Computed properties of Sc5SnTe4 (I4/m)

This crystal was built from Sc5GeSe4 (I4/m) by replacing Ge by Sn, then replacing Se by Te.

The geometry is from r2SCAN (VASP, 450 eV cutoff) under symmetry constraints. Values from PBEsol (VASP) and the machine-learned potential PET-OMat-S follow a separate relaxation.

Computing times, on virtual CPUs of a shared Intel Xeon server
Method | k-points | One run
r2SCAN (VASP) | 7×7×7 | not given
r2SCAN (GPAW) | 7×7×7 | 36 min on 8 CPUs
PBEsol (VASP) | 7×7×7 | not given
OFR2 (VASP) | 7×7×7 | not given
TPSS (VASP) | 7×7×7 | not given
PET-OMat-S | n/a | under 1 s on 1 CPU
One run is the wall time to compute the 10-atom cell from scratch, at fixed geometry with those k-points, plus any analysis of its bands, orbitals and charges, which differs between methods.

The density of states is a broadened average over interpolated bands, and can be 20% or more from the value at the Fermi level itself.

Property | r2SCAN | PBEsol | PET-OMat-S
Formation energy (eV/atom) | −1.206 | −1.087 | −1.033
Volume per atom (Å³) | 25.66 | 24.55 | 25.73
Bulk modulus (GPa) | n/a | n/a | 60
Density of states at E_F (states/eV per atom) | 0.61 | 0.58 | n/a

It has no band gap in r2SCAN, and the states at the Fermi level are mainly Sc d.

At 0 K, PET-OMat-S finds no imaginary vibration in a supercell of 80 atoms.

{"space_group": "I4/m (No. 87)", "abc_angstrom": [9.336, 9.336, 5.89], "angles": [90, 90, 90], "sites": [["Sc", "2a", 0, 0, 0], ["Sc", "8h", 0.4016, 0.2108, 0], ["Sn", "2b", 0, 0, 0.5], ["Te", "8h", 0.0968, 0.3025, 0]]}